Relaxed structures: Mg3NbFe8

In Mg3NbFe8, one Fe atom in 24 (site 3 of 4) was replaced by Cu or Pt. All runs used one cell of 36 atoms, in which the atoms and the lattice relaxed.

Mg3NbFe8 (Cm), spin-polarized, relaxed in r2SCAN:
{"group": "Cm", "cell": {"a": 8.514, "b": 4.916, "c": 8.514, "beta": 109.45}, "sites": [["Fe", "2a", 0.0609, 0.5, 0.1808], ["Fe", "2a", 0.0615, 0, 0.6868], ["Fe", "2a", 0.3111, 0, 0.9334], ["Fe", "2a", 0.3118, 0.5, 0.4354], ["Fe", "4b", 0.3101, 0.2509, 0.1809], ["Fe", "4b", 0.3126, 0.2511, 0.6868], ["Mg", "2a", 0.1242, 0, 0.3727], ["Mg", "2a", 0.4983, 0, 0.4949], ["Mg", "2a", 0.4994, 0.5, 0.9982], ["Nb", "2a", 0.1232, 0.5, 0.8695]]}

Mg3NbFe8 (Cm), spin-polarized, relaxed in PBEsol:
{"group": "Cm", "cell": {"a": 8.257, "b": 4.766, "c": 8.253, "beta": 109.46}, "sites": [["Fe", "2a", 0.0603, 0.5, 0.1802], ["Fe", "2a", 0.0614, 0, 0.6876], ["Fe", "2a", 0.3114, 0.5, 0.4342], ["Fe", "2a", 0.3115, 0, 0.9342], ["Fe", "4b", 0.31, 0.2504, 0.1803], ["Fe", "4b", 0.3131, 0.2517, 0.6876], ["Mg", "2a", 0.0003, 0, 0.0008], ["Mg", "2a", 0.1243, 0, 0.373], ["Mg", "2a", 0.4976, 0, 0.4928], ["Nb", "2a", 0.1229, 0.5, 0.8687]]}

Mg3NbFe8 (Cm), spin-polarized, relaxed in HSE06:
{"group": "Cm", "cell": {"a": 8.745, "b": 5.049, "c": 8.758, "beta": 109.46}, "sites": [["Fe", "2a", 0.0613, 0.5, 0.1809], ["Fe", "2a", 0.0645, 0, 0.6888], ["Fe", "2a", 0.3105, 0, 0.9313], ["Fe", "2a", 0.3112, 0.5, 0.4337], ["Fe", "4b", 0.3101, 0.2514, 0.1812], ["Fe", "4b", 0.3119, 0.2475, 0.6885], ["Mg", "2a", 0.1242, 0, 0.3725], ["Mg", "2a", 0.4985, 0.5, 0.9956], ["Mg", "2a", 0.499, 0, 0.4971], ["Nb", "2a", 0.1225, 0.5, 0.8678]]}

Cu substituting for Fe (site 3 of 4) in Mg3NbFe8 (Cm), 1 in 24, spin-polarized, relaxed in r2SCAN:
36
Lattice="2.4621 -1.4215 -8.0228 0.0161 -8.5212 0.0036 -7.4038 4.2746 -0.0072" pbc="T T T"
Mg 0.012 -5.681 -8.019
Mg -2.467 -1.404 -8.017
Mg 2.456 -1.426 -8.013
Fe -2.472 -4.247 -7.511
Fe -4.929 0.011 -7.492
Fe -0.001 -0.002 -7.488
Nb -2.463 -7.087 -6.974
Nb -4.92 -2.834 -6.983
Nb -0.008 -2.835 -6.974
Fe 0.018 -7.122 -5.523
Fe -3.731 -4.972 -5.522
Cu -1.22 -4.97 -5.517
Fe 1.262 -4.966 -5.523
Fe -2.474 -2.794 -5.522
Fe -3.694 -0.699 -5.51
Fe -1.24 -0.704 -5.497
Fe 1.232 -0.717 -5.507
Fe -4.941 1.435 -5.5
Mg -4.94 -2.823 -3.986
Mg 0.001 -2.828 -3.964
Mg -2.48 1.422 -3.967
Fe -4.922 -5.665 -3.487
Fe 0.018 -5.685 -3.473
Fe -2.469 -1.417 -3.487
Mg -2.461 -4.254 -2.988
Mg -4.93 0.01 -2.994
Mg 0 0 -2.99
Fe -3.686 -6.372 -1.453
Fe -6.166 -2.115 -1.472
Fe -1.239 -2.134 -1.453
Fe -6.153 2.145 -1.451
Fe -1.209 -6.389 -1.447
Fe -4.926 -4.251 -1.449
Fe 0.015 -4.271 -1.447
Fe -3.696 -2.12 -1.449
Fe -2.461 -0.009 -1.448

Cu substituting for Fe (site 3 of 4) in Mg3NbFe8 (Cm), 1 in 24, spin-polarized, relaxed in PBEsol:
36
Lattice="2.3823 -1.3754 -7.772 0.0199 -8.264 0.0081 -7.1866 4.1492 -0.0162" pbc="T T T"
Fe -2.433 -4.097 -7.272
Fe -4.797 0.019 -7.275
Fe -0.012 0.007 -7.267
Nb -4.803 -2.728 -6.768
Nb -0.01 -2.732 -6.764
Nb -2.424 1.386 -6.772
Fe -3.636 -4.784 -5.374
Fe -2.44 -2.712 -5.374
Fe -3.581 -0.668 -5.35
Fe -4.796 1.407 -5.353
Fe 0.037 -6.892 -5.336
Cu -1.188 -4.816 -5.326
Fe 1.223 -4.839 -5.336
Fe -1.215 -0.687 -5.345
Fe 1.19 -0.703 -5.342
Mg -2.377 -6.879 -3.832
Mg 0.004 -2.755 -3.832
Mg -4.774 -2.746 -3.832
Fe -4.772 -5.494 -3.373
Fe -2.393 -1.373 -3.373
Fe 0.06 -5.536 -3.341
Mg -2.391 -4.121 -2.903
Mg -4.779 0.013 -2.908
Mg 0.001 -0.006 -2.9
Fe -3.571 -6.19 -1.403
Fe -1.184 -6.193 -1.399
Fe -4.773 -4.119 -1.399
Fe 0.007 -4.13 -1.399
Fe -5.977 -2.051 -1.419
Fe -3.584 -2.059 -1.399
Fe -1.19 -2.065 -1.403
Fe -2.392 0 -1.404
Fe -5.98 2.083 -1.412
Mg -2.389 -4.122 -0.001
Mg -4.787 0.016 -0.02
Mg -0.005 0 -0.011

Cu substituting for Fe (site 3 of 4) in Mg3NbFe8 (Cm), 1 in 24, spin-polarized, relaxed in HSE06:
36
Lattice="2.5144 -1.4517 -8.2244 0.0074 -8.7415 0.0078 -7.5815 4.3772 -0.0156" pbc="T T T"
Mg -0.017 -5.815 -8.185
Mg 2.495 -1.463 -8.193
Mg -2.538 -1.425 -8.201
Fe -2.619 -4.313 -7.703
Fe 0.008 -0.063 -7.653
Fe -4.993 0.028 -7.661
Nb -2.557 -7.251 -7.15
Nb -5.034 -2.918 -7.171
Nb -0.043 -2.897 -7.15
Fe -0.008 -7.3 -5.68
Fe -3.831 -5.177 -5.68
Cu -1.274 -5.089 -5.662
Fe 1.274 -5.08 -5.68
Fe -2.476 -2.831 -5.68
Fe 1.25 -9.451 -5.609
Fe -3.817 -0.717 -5.625
Fe -1.279 -0.681 -5.635
Fe -5.101 1.453 -5.643
Mg -2.542 -7.256 -4.073
Mg -5.035 -2.918 -4.116
Mg -0.031 -2.907 -4.073
Fe -5.036 -5.826 -3.553
Fe 0.022 -5.838 -3.571
Fe -2.517 -1.463 -3.553
Mg -5.048 0.004 -3.067
Mg 0.003 -0.003 -3.059
Mg -2.518 -4.371 -3.047
Fe -6.304 -2.185 -1.572
Fe -1.224 -6.555 -1.492
Fe -3.789 -6.542 -1.469
Fe -5.059 -4.382 -1.489
Fe 0.021 -4.4 -1.492
Fe -3.78 -2.165 -1.489
Fe -1.273 -2.185 -1.469
Fe -2.518 0.011 -1.53
Fe -6.321 2.18 -1.538

Pt substituting for Fe (site 3 of 4) in Mg3NbFe8 (Cm), 1 in 24, spin-polarized, relaxed in r2SCAN:
36
Lattice="2.4536 -1.4166 -8.0244 0.0339 -8.5447 0.0184 -7.4508 4.3017 -0.0368" pbc="T T T"
Mg -0.006 -5.68 -8.015
Mg -2.502 -1.385 -8.036
Mg 2.443 -1.422 -8.018
Fe -2.554 -4.209 -7.544
Fe -4.978 0.04 -7.519
Fe -0.029 0.009 -7.501
Nb -4.962 -2.818 -7.006
Nb -0.027 -2.825 -6.983
Nb -2.523 1.456 -7.001
Fe 0.06 -7.166 -5.498
Fe -3.792 -4.959 -5.532
Pt -1.227 -4.975 -5.509
Fe 1.314 -4.994 -5.498
Fe -2.523 -2.762 -5.532
Fe -3.714 -0.667 -5.533
Fe -1.261 -0.696 -5.522
Fe 1.216 -0.732 -5.515
Fe -4.984 1.46 -5.541
Mg -2.469 -7.098 -3.963
Mg -4.959 -2.82 -3.994
Mg -0.01 -2.838 -3.963
Fe -2.482 -1.393 -3.497
Fe -4.99 2.866 -3.515
Fe 0.052 -5.713 -3.445
Mg -2.462 -4.262 -3.003
Mg -4.956 0.028 -3.009
Mg -0.007 -0.004 -2.991
Fe -4.949 -4.254 -1.469
Fe -6.196 -2.106 -1.49
Fe -3.712 -2.112 -1.469
Fe -2.48 0.007 -1.462
Fe -6.202 2.164 -1.48
Fe -3.702 -6.374 -1.449
Fe -1.209 -6.4 -1.434
Fe 0.016 -4.278 -1.434
Fe -1.253 -2.132 -1.449

Pt substituting for Fe (site 3 of 4) in Mg3NbFe8 (Cm), 1 in 24, spin-polarized, relaxed in PBEsol:
36
Lattice="2.378 -1.3729 -7.7862 0.0387 -8.2951 0.0221 -7.2419 4.1811 -0.0442" pbc="T T T"
Fe -2.489 -4.078 -7.327
Fe -4.845 0.049 -7.317
Fe -0.038 0.013 -7.295
Nb -4.843 -2.719 -6.791
Nb -0.02 -2.729 -6.782
Nb -2.461 1.404 -6.804
Fe -3.703 -4.791 -5.385
Fe -2.479 -2.67 -5.385
Fe -1.236 -0.68 -5.369
Fe 1.174 -0.718 -5.362
Fe -3.606 -0.635 -5.384
Fe -4.844 1.433 -5.391
Fe 0.072 -6.957 -5.335
Fe 1.285 -4.856 -5.335
Pt -1.19 -4.828 -5.342
Mg -4.813 -2.737 -3.851
Mg -2.43 1.398 -3.851
Mg 0.001 -2.753 -3.828
Fe -2.416 -1.359 -3.388
Fe -4.846 2.794 -3.41
Fe 0.063 -5.551 -3.308
Mg -2.406 -4.126 -2.909
Mg -4.816 0.03 -2.927
Mg -0.008 -0.003 -2.905
Fe -3.589 -6.198 -1.403
Fe -1.182 -6.214 -1.39
Fe -4.804 -4.123 -1.417
Fe 0.014 -4.142 -1.39
Fe -3.608 -2.051 -1.417
Fe -1.203 -2.065 -1.403
Fe -6.02 -2.04 -1.436
Fe -2.413 0.011 -1.418
Fe -6.031 2.107 -1.44
Mg -2.384 -4.139 -0.014
Mg -4.817 0.027 -0.036
Mg -0.005 0 -0.014

Pt substituting for Fe (site 3 of 4) in Mg3NbFe8 (Cm), 1 in 24, spin-polarized, relaxed in HSE06:
36
Lattice="2.4979 -1.4422 -8.2293 0.0116 -8.7486 0.0206 -7.5939 4.3843 -0.0412" pbc="T T T"
Mg -0.046 -5.801 -8.181
Mg -2.565 -1.421 -8.22
Mg 2.483 -1.446 -8.2
Fe -2.652 -4.297 -7.733
Fe -0.064 -0.02 -7.673
Fe -5.073 0.072 -7.693
Nb -5.064 -2.905 -7.18
Nb -2.552 -7.26 -7.148
Nb -0.036 -2.902 -7.148
Fe 0.027 -7.33 -5.66
Fe -3.858 -5.094 -5.675
Pt -1.263 -5.099 -5.66
Fe 1.314 -5.1 -5.66
Fe -2.565 -2.854 -5.675
Fe -3.809 -0.695 -5.656
Fe -1.277 -0.711 -5.675
Fe -5.082 1.468 -5.695
Fe 1.232 -0.732 -5.635
Mg -2.534 -7.237 -4.096
Mg -5.05 -2.912 -4.106
Mg -0.047 -2.929 -4.096
Fe -2.524 -1.426 -3.575
Fe -5.086 2.906 -3.596
Fe 0.013 -5.836 -3.541
Mg -2.517 -4.375 -3.089
Mg -5.06 0.011 -3.078
Mg -0.005 -0.001 -3.057
Fe -6.324 -2.177 -1.567
Fe -3.799 -6.543 -1.511
Fe -5.06 -4.386 -1.514
Fe -3.779 -2.167 -1.514
Fe -1.28 -2.18 -1.511
Fe -2.526 0.018 -1.516
Fe -6.338 2.185 -1.537
Fe -1.245 -6.546 -1.447
Fe -0.001 -4.391 -1.447
